Relaxed structures: Mg4SeTe3

In Mg4SeTe3, every Mg atom was replaced by Zn or Cd. Each began in the structure of Mg4SeTe3, and the atoms and the lattice relaxed within its symmetry.

Mg4SeTe3 (P-4m2), relaxed in PBE (GPAW):
{"group": "P-4m2", "cell": {"a": 4.518, "c": 12.69}, "sites": [["Mg", "2g", 0, 0.5, 0.3689], ["Mg", "2g", 0, 0.5, 0.8919], ["Se", "1b", 0.5, 0.5, 0], ["Te", "1c", 0.5, 0.5, 0.5], ["Te", "2e", 0, 0, 0.2383]]}

Zn4SeTe3 (P-4m2), relaxed in PBE (GPAW):
{"group": "P-4m2", "cell": {"a": 4.294, "c": 12.078}, "sites": [["Se", "1b", 0.5, 0.5, 0], ["Te", "1c", 0.5, 0.5, 0.5], ["Te", "2e", 0, 0, 0.241], ["Zn", "2g", 0, 0.5, 0.3703], ["Zn", "2g", 0, 0.5, 0.8881]]}

Cd4SeTe3 (P-4m2), relaxed in PBE (GPAW):
{"group": "P-4m2", "cell": {"a": 4.605, "c": 12.927}, "sites": [["Cd", "2g", 0, 0.5, 0.3704], ["Cd", "2g", 0, 0.5, 0.8878], ["Se", "1b", 0.5, 0.5, 0], ["Te", "1c", 0.5, 0.5, 0.5], ["Te", "2e", 0, 0, 0.2411]]}
